Relaxed structures: Sc2I3

One point defect at a time was put into Sc2I3: Sc vacancy (4-fold site); I vacancy (site 1 of 3). The perfect cell has 30 atoms. Its lattice was held, and the atoms relaxed.

Sc2I3 (C2/m), relaxed in r2SCAN+D3(BJ)-ATM:
{"group": "C2/m", "cell": {"a": 18.397, "b": 3.864, "c": 10.463, "beta": 110.85}, "sites": [["I", "4i", 0.0792, 0, 0.752], ["I", "4i", 0.1384, 0.5, 0.4479], ["I", "4i", 0.198, 0, 0.1344], ["Sc", "4i", 0.0728, 0, 0.2352], ["Sc", "4i", 0.0742, 0.5, 0.969]]}

A neutral Sc vacancy (4-fold site) in Sc2I3 (C2/m), 30-atom cell, spin-polarized, relaxed in r2SCAN+D3(BJ):
29
Lattice="-3.7334 0 9.7279 9.1605 -5.789 0.0248 9.1605 5.789 0.0248" pbc="T T T"
Sc 7.641 -3.858 0.317
Sc 7.641 -0.001 0.317
Sc 7.672 3.859 0.351
I 3.122 0.002 1.341
I 12.012 -1.93 1.392
I 12.282 1.928 1.366
I 7.06 -1.93 2.36
I 6.791 1.929 2.449
Sc 0.483 -0.066 2.452
I 15.952 0.001 2.474
Sc 9.643 1.995 2.477
I 9.986 -3.885 4.327
I 9.986 0.026 4.327
I 10.072 3.859 4.524
I 4.588 -3.892 5.347
I 4.588 0.033 5.347
I 4.514 3.859 5.357
I 7.806 -1.93 7.282
I -1.354 -0.003 7.319
I 7.806 1.932 7.344
Sc 4.969 -1.93 7.353
Sc 4.962 1.971 7.438
Sc 14.122 -0.041 7.462
I 2.303 -1.93 8.375
I 2.286 1.928 8.433
I 11.447 0.002 8.458
Sc 6.955 -3.851 9.432
Sc 6.955 -0.009 9.432
Sc 6.901 3.859 9.487

A neutral Sc vacancy (4-fold site) in Sc2I3 (C2/m), 30-atom cell, spin-polarized, relaxed in rVV10:
29
Lattice="-3.7232 0 9.6774 9.1319 -5.8292 0.0234 9.1319 5.8292 0.0234" pbc="T T T"
Sc 7.6 -3.883 0.327
Sc 7.6 -0.004 0.327
Sc 7.63 3.886 0.356
I 3.161 0 1.349
I 12.019 -1.943 1.407
I 12.293 1.943 1.372
I 7.014 -1.943 2.396
Sc 0.485 -0.057 2.441
I 15.869 -0.001 2.501
I 6.737 1.944 2.478
Sc 9.617 2 2.464
I 9.966 -3.898 4.339
I 9.966 0.012 4.339
I 10.056 3.886 4.531
I 4.561 -3.918 5.276
I 4.561 0.032 5.276
I 4.474 3.886 5.288
I 7.813 -1.943 7.197
I -1.324 0 7.238
Sc 4.95 -1.943 7.303
I 7.808 1.943 7.261
Sc 14.073 -0.042 7.417
Sc 4.941 1.985 7.394
I 2.251 -1.943 8.319
I 11.364 0.004 8.395
I 2.232 1.939 8.371
Sc 6.954 -3.875 9.377
Sc 6.954 -0.012 9.377
Sc 6.892 3.886 9.431

A neutral Sc vacancy (4-fold site) in Sc2I3 (C2/m), 30-atom cell, spin-polarized, relaxed in r2SCAN+D3(BJ)-ATM:
29
Lattice="-3.7495 0 9.7677 9.1986 -5.7955 0.0244 9.1986 5.7955 0.0244" pbc="T T T"
Sc 7.678 -3.862 0.312
Sc 7.678 -0.001 0.312
Sc 7.71 3.864 0.349
I 3.12 0.003 1.345
I 12.044 -1.932 1.393
I 12.319 1.929 1.37
I 7.097 -1.932 2.354
I 6.827 1.93 2.446
Sc 0.482 -0.066 2.459
I 16.025 0.002 2.47
Sc 9.68 1.998 2.483
I 10.021 -3.893 4.336
I 10.021 0.029 4.336
I 10.106 3.864 4.532
I 4.612 -3.897 5.38
I 4.612 0.034 5.38
I 4.542 3.864 5.39
I 7.83 -1.932 7.321
Sc 4.992 -1.932 7.386
I -1.366 -0.004 7.36
I 7.833 1.935 7.385
Sc 14.184 -0.041 7.497
Sc 4.986 1.973 7.472
I 2.324 -1.932 8.407
I 11.508 0.001 8.493
I 2.309 1.931 8.468
Sc 6.977 -3.856 9.471
Sc 6.977 -0.008 9.471
Sc 6.924 3.864 9.528

A neutral I vacancy (site 1 of 3) in Sc2I3 (C2/m), 30-atom cell, spin-polarized, relaxed in r2SCAN+D3(BJ):
29
Lattice="-3.7334 0 9.7279 9.1605 -5.789 0.0248 9.1605 5.789 0.0248" pbc="T T T"
Sc 7.615 -3.859 0.343
Sc 7.615 -0.001 0.343
Sc 7.706 3.859 0.315
I 12.288 -1.93 1.132
I 3.129 0.009 1.331
I 12.289 1.921 1.356
Sc 9.594 -1.93 2.313
Sc 0.45 0.001 2.3
Sc 9.61 1.928 2.325
I 6.765 1.943 2.445
I 6.756 -1.93 2.465
I 15.926 -0.013 2.47
I 10.05 -3.845 4.392
I 10.05 -0.014 4.392
I 10.02 3.859 4.409
I 4.663 -3.827 5.405
I 4.663 -0.032 5.405
I 4.579 3.859 5.382
I -1.332 0.104 7.321
I 7.829 1.826 7.346
Sc 5.007 -1.93 7.544
Sc 14.14 0.004 7.491
Sc 4.98 1.925 7.466
I 2.275 -1.93 8.421
I 11.451 -0.009 8.44
I 2.291 1.939 8.415
Sc 6.939 3.859 9.45
Sc 6.814 -3.844 9.48
Sc 6.814 -0.016 9.48

A neutral I vacancy (site 1 of 3) in Sc2I3 (C2/m), 30-atom cell, spin-polarized, relaxed in rVV10:
29
Lattice="-3.7232 0 9.6774 9.1319 -5.8292 0.0234 9.1319 5.8292 0.0234" pbc="T T T"
Sc 7.579 -3.885 0.341
Sc 7.579 -0.001 0.341
Sc 7.672 3.886 0.315
I 12.294 -1.943 1.159
I 3.17 0.009 1.341
I 12.302 1.934 1.364
Sc 9.566 -1.943 2.316
Sc 0.457 0.003 2.291
Sc 9.589 1.94 2.315
I 6.707 -1.943 2.487
I 15.852 -0.014 2.494
I 6.72 1.957 2.471
I 10.024 -3.872 4.417
I 10.024 -0.014 4.417
I 10.008 3.886 4.425
I 4.629 -3.854 5.328
I 4.629 -0.032 5.328
I 4.543 3.886 5.305
I -1.3 0.103 7.24
I 7.832 1.84 7.263
Sc 14.093 0.004 7.439
Sc 4.961 1.939 7.415
Sc 4.987 -1.943 7.49
I 2.238 1.954 8.349
I 2.225 -1.943 8.353
I 11.37 -0.011 8.373
Sc 6.807 -3.863 9.423
Sc 6.807 -0.024 9.423
Sc 6.935 3.886 9.39

A neutral I vacancy (site 1 of 3) in Sc2I3 (C2/m), 30-atom cell, spin-polarized, relaxed in r2SCAN+D3(BJ)-ATM:
29
Lattice="-3.7495 0 9.7677 9.1986 -5.7955 0.0244 9.1986 5.7955 0.0244" pbc="T T T"
Sc 7.652 -3.863 0.341
Sc 7.652 -0.001 0.341
Sc 7.743 3.864 0.314
I 12.325 -1.932 1.131
I 3.127 0.008 1.337
I 12.326 1.923 1.361
Sc 9.629 -1.932 2.316
Sc 0.446 0.001 2.305
Sc 9.645 1.931 2.329
I 6.797 1.945 2.443
I 6.789 -1.932 2.464
I 15.996 -0.013 2.467
I 10.088 -3.85 4.396
I 10.088 -0.014 4.396
I 10.05 3.864 4.416
I 4.693 -3.831 5.438
I 4.693 -0.033 5.438
I 4.608 3.864 5.417
I -1.343 0.104 7.365
I 7.856 1.828 7.389
Sc 14.203 0.007 7.525
Sc 5.004 1.925 7.501
Sc 5.03 -1.932 7.581
I 2.295 -1.932 8.457
I 11.512 -0.009 8.475
I 2.314 1.941 8.451
Sc 6.834 -3.848 9.521
Sc 6.834 -0.016 9.521
Sc 6.961 3.864 9.492
